Relaxed structures: BeO

In BeO, a fraction x of the O atoms was replaced by S. Every composition used one cell of 12 atoms with 6 of these sites, and the atoms and the lattice relaxed.

BeO (P63mc), relaxed in rVV10 (our DFT code):
{"group": "P6_3mc", "cell": {"a": 2.715, "c": 4.414}, "sites": [["Be", "2b", "1/3", "2/3", 0.4998], ["O", "2b", "1/3", "2/3", 0.1222]]}

BeO (P63mc), relaxed in vdW-DF3-opt2 (Quantum ESPRESSO):
{"group": "P6_3mc", "cell": {"a": 2.692, "c": 4.375}, "sites": [["Be", "2b", "1/3", "2/3", 0.4998], ["O", "2b", "1/3", "2/3", 0.1222]]}

BeO (P63mc), relaxed in r2SCANh (our DFT code):
{"group": "P6_3mc", "cell": {"a": 2.684, "c": 4.359}, "sites": [["Be", "2b", "1/3", "2/3", 0.9999], ["O", "2b", "1/3", "2/3", 0.6221]]}

Be3SO2 (Cmc21), relaxed in PBEsol (VASP):
{"group": "Cmc2_1", "cell": {"a": 8.966, "b": 5.052, "c": 4.754}, "sites": [["Be", "4a", 0, 0.2704, 0.9459], ["Be", "8b", 0.1936, 0.1442, 0.5248], ["O", "8b", 0.1774, 0.1575, 0.8801], ["S", "4a", 0, 0.3199, 0.3782]]}

Be3SO2 (Cmc21), relaxed in r2SCAN (our DFT code):
{"group": "Cmc2_1", "cell": {"a": 8.976, "b": 5.06, "c": 4.766}, "sites": [["Be", "4a", 0, 0.2723, 0.9483], ["Be", "8b", 0.1935, 0.144, 0.524], ["O", "8b", 0.1773, 0.158, 0.8799], ["S", "4a", 0, 0.319, 0.3779]]}

Be3SO2 (Cmc21), relaxed in rVV10 (our DFT code):
{"group": "Cmc2_1", "cell": {"a": 9.018, "b": 5.103, "c": 4.811}, "sites": [["Be", "4a", 0, 0.2742, 0.549], ["Be", "8b", 0.1928, 0.1448, 0.9769], ["O", "8b", 0.1768, 0.1579, 0.6202], ["S", "4a", 0, 0.32, 0.1228]]}

Be3SO2 (Cmc21), relaxed in vdW-DF3-opt2 (Quantum ESPRESSO):
{"group": "Cmc2_1", "cell": {"a": 8.96, "b": 5.055, "c": 4.765}, "sites": [["Be", "4a", 0, 0.2716, 0.5519], ["Be", "8b", 0.1934, 0.1445, 0.9757], ["O", "8b", 0.1772, 0.1575, 0.6201], ["S", "4a", 0, 0.32, 0.1224]]}

Be3SO2 (Cmc21), relaxed in r2SCANh (our DFT code):
{"group": "Cmc2_1", "cell": {"a": 8.96, "b": 5.049, "c": 4.756}, "sites": [["Be", "4a", 0, 0.2717, 0.9479], ["Be", "8b", 0.1937, 0.1439, 0.5242], ["O", "8b", 0.1774, 0.158, 0.88], ["S", "4a", 0, 0.3189, 0.3779]]}

Be6S5O (P31m), relaxed in HSE06 (our DFT code):
{"group": "P31m", "cell": {"a": 5.724, "c": 5.418}, "sites": [["Be", "1a", 0, 0, 0.4366], ["Be", "2b", "1/3", "2/3", 0.5061], ["Be", "3c", 0, 0.2811, 0.0145], ["O", "1a", 0, 0, 0.1208], ["S", "2b", "1/3", "2/3", 0.1239], ["S", "3c", 0, 0.3188, 0.6237]]}

Be6S5O (P31m), relaxed in PBEsol (VASP):
{"group": "P31m", "cell": {"a": 5.713, "c": 5.41}, "sites": [["Be", "1a", 0, 0, 0.5634], ["Be", "2b", "1/3", "2/3", 0.4939], ["Be", "3c", 0, 0.7184, 0.9855], ["O", "1a", 0, 0, 0.8791], ["S", "2b", "1/3", "2/3", 0.8766], ["S", "3c", 0, 0.6813, 0.3759]]}

Be6S5O (P31m), relaxed in rVV10 (our DFT code):
{"group": "P31m", "cell": {"a": 5.767, "c": 5.465}, "sites": [["Be", "1a", 0, 0, 0.5615], ["Be", "2b", "1/3", "2/3", 0.4939], ["Be", "3c", 0, 0.7178, 0.9864], ["O", "1a", 0, 0, 0.8792], ["S", "2b", "1/3", "2/3", 0.8757], ["S", "3c", 0, 0.6807, 0.3763]]}

Be6S5O (P31m), relaxed in vdW-DF3-opt2 (Quantum ESPRESSO):
{"group": "P31m", "cell": {"a": 5.723, "c": 5.424}, "sites": [["Be", "1a", 0, 0, 0.5633], ["Be", "2b", "1/3", "2/3", 0.4938], ["Be", "3c", 0, 0.7186, 0.9859], ["O", "1a", 0, 0, 0.8791], ["S", "2b", "1/3", "2/3", 0.8761], ["S", "3c", 0, 0.6812, 0.376]]}

Be6S5O (P31m), relaxed in r2SCANh (our DFT code):
{"group": "P31m", "cell": {"a": 5.735, "c": 5.431}, "sites": [["Be", "1a", 0, 0, 0.4368], ["Be", "2b", "1/3", "2/3", 0.5061], ["Be", "3c", 0, 0.2812, 0.0143], ["O", "1a", 0, 0, 0.1209], ["S", "2b", "1/3", "2/3", 0.1241], ["S", "3c", 0, 0.3189, 0.6237]]}

BeS (P63mc), relaxed in vdW-DF3-opt2 (Quantum ESPRESSO):
{"group": "P6_3mc", "cell": {"a": 3.419, "c": 5.643}, "sites": [["Be", "2b", "1/3", "2/3", 0.5022], ["S", "2b", "1/3", "2/3", 0.8758]]}

BeS (P63mc), relaxed in r2SCANh (our DFT code):
{"group": "P6_3mc", "cell": {"a": 3.43, "c": 5.655}, "sites": [["Be", "2b", "1/3", "2/3", 0.502], ["S", "2b", "1/3", "2/3", 0.876]]}
